Relaxed structures: HfZr2TiO8

In HfZr2TiO8, every Hf atom was replaced by Ge or Nb. Each began in the structure of HfZr2TiO8, and the atoms and the lattice relaxed within its symmetry.

GeZr2TiO8 (C222), relaxed in PBEsol (Quantum ESPRESSO):
{"group": "C222", "cell": {"a": 5.451, "b": 10.159, "c": 5.451}, "sites": [["Ge", "2a", 0, 0, 0], ["O", "4g", 0, 0.1866, 0], ["O", "4h", 0, 0.308, 0.5], ["O", "8l", 0.2483, 0.0357, 0.7529], ["Ti", "2c", 0, 0.5, 0.5], ["Zr", "4k", 0.25, 0.25, 0.75]]}

GeZr2TiO8 (C222), held on the lattice of HfZr2TiO8, relaxed in PBEsol (Quantum ESPRESSO):
{"group": "C222", "cell": {"a": 5.558, "b": 10.382, "c": 5.564}, "sites": [["Ge", "2a", 0, 0, 0], ["O", "4g", 0, 0.1854, 0], ["O", "4h", 0, 0.3092, 0.5], ["O", "8l", 0.2491, 0.0391, 0.7521], ["Ti", "2c", 0, 0.5, 0.5], ["Zr", "4k", 0.25, 0.25, 0.7494]]}
